Relaxed structures: NiPO3

Sheets with different numbers of (001) layers were taken from layered NiPO3, stacked as in the bulk. Indices refer to the conventional cell of the ordered crystal (C2/m). Each sheet stands free in vacuum, and its atoms and in-plane lattice relaxed.

A sheet of NiPO3 (C2/m), 1 layer, spin-polarized, not the ground state, relaxed in rev-vdW-DF2 (VASP):
10
Lattice="4.8596 -0.0218 0 -2.4111 4.2194 0 0 0 15.7214" pbc="T T F"
O 3.327 -0.015 6.522
O 0.772 1.323 6.522
O -1.651 2.889 6.522
P 0 0 6.829
Ni 2.436 1.392 7.861
Ni 0.013 2.806 7.861
P 0 0 8.892
O 1.532 -0.007 9.199
O -0.76 1.331 9.199
O 1.677 2.874 9.2

A sheet of NiPO3 (C2/m), 2 layers, spin-polarized, not the ground state, relaxed in rev-vdW-DF2 (VASP):
20
Lattice="4.864 -0.0105 0 -2.4034 4.2287 0 0 0 20.8686" pbc="T T F"
O 3.335 -0.002 6.515
O 0.773 1.325 6.51
O -1.643 2.902 6.515
P 0.002 0.003 6.83
Ni 2.447 1.417 7.833
Ni 0.028 2.828 7.833
P 0.018 0.031 8.899
O 1.563 0.029 9.154
O -0.744 1.374 9.154
O 1.703 2.92 9.215
O 2.359 1.394 11.714
O 0.052 2.739 11.714
O 2.372 4.066 11.653
P 1.596 2.737 11.97
Ni 4.031 1.341 13.036
Ni -0.817 4.169 13.036
P 1.613 2.765 14.039
O 0.842 1.443 14.358
O 3.144 2.76 14.353
O 0.855 4.095 14.353
